Relaxed structures: CrRh7

One point defect at a time was put into CrRh7: Rh-on-Cr antisite; Rh vacancy (next to 2 Cr and 10 Rh). The perfect cell has 32 atoms. Its lattice was held, and the atoms relaxed.

CrRh7 (Fm-3m), spin-polarized, relaxed in PBEsol:
{"group": "Fm-3m", "cell": {"a": 7.528}, "sites": [["Cr", "4a", 0, 0, 0], ["Rh", "4b", 0, 0, 0.5], ["Rh", "24d", 0, 0.25, 0.25]]}

A neutral Rh-on-Cr antisite in CrRh7 (Fm-3m), 32-atom cell, spin-polarized, relaxed in PBEsol:
{"group": "Pm-3m", "cell": {"a": 7.528}, "sites": [["Cr", "3c", 0, 0.5, 0.5], ["Rh", "1a", 0, 0, 0], ["Rh", "1b", 0.5, 0.5, 0.5], ["Rh", "3d", 0, 0, 0.5], ["Rh", "12i", 0, 0.252, 0.252], ["Rh", "12j", 0.25, 0.25, 0.5]]}

A neutral Rh-on-Cr antisite in CrRh7 (Fm-3m), 32-atom cell, spin-polarized, relaxed in r2SCAN (doubtful):
{"group": "Pm-3m", "cell": {"a": 7.589}, "sites": [["Cr", "3c", 0, 0.5, 0.5], ["Rh", "1a", 0, 0, 0], ["Rh", "1b", 0.5, 0.5, 0.5], ["Rh", "3d", 0, 0, 0.5], ["Rh", "12i", 0, 0.2509, 0.2509], ["Rh", "12j", 0.2499, 0.2499, 0.5]]}

A neutral Rh vacancy (next to 2 Cr and 10 Rh) in CrRh7 (Fm-3m), 32-atom cell, spin-polarized, relaxed in PBEsol:
{"group": "Cmmm", "cell": {"a": 10.646, "b": 10.646, "c": 7.528}, "sites": [["Cr", "4g", 0.2481, 0.5, 0], ["Cr", "4j", 0, 0.2491, 0.5], ["Rh", "2a", 0, 0, 0], ["Rh", "2c", 0, 0.5, 0.5], ["Rh", "2d", 0, 0, 0.5], ["Rh", "4e", 0.25, 0.25, 0], ["Rh", "4f", 0.25, 0.25, 0.5], ["Rh", "4h", 0.2497, 0.5, 0.5], ["Rh", "4i", 0, 0.2524, 0], ["Rh", "16r", 0.1244, 0.3762, 0.2485], ["Rh", "16r", 0.1245, 0.1254, 0.2505]]}

A neutral Rh vacancy (next to 2 Cr and 10 Rh) in CrRh7 (Fm-3m), 32-atom cell, spin-polarized, relaxed in r2SCAN:
{"group": "Cmmm", "cell": {"a": 10.733, "b": 10.733, "c": 7.589}, "sites": [["Cr", "4g", 0.2465, 0.5, 0], ["Cr", "4j", 0, 0.249, 0.5], ["Rh", "2a", 0, 0, 0], ["Rh", "2c", 0, 0.5, 0.5], ["Rh", "2d", 0, 0, 0.5], ["Rh", "4e", 0.25, 0.25, 0], ["Rh", "4f", 0.25, 0.25, 0.5], ["Rh", "4h", 0.2499, 0.5, 0.5], ["Rh", "4i", 0, 0.2517, 0], ["Rh", "16r", 0.1239, 0.3758, 0.2494], ["Rh", "16r", 0.1248, 0.1251, 0.2498]]}
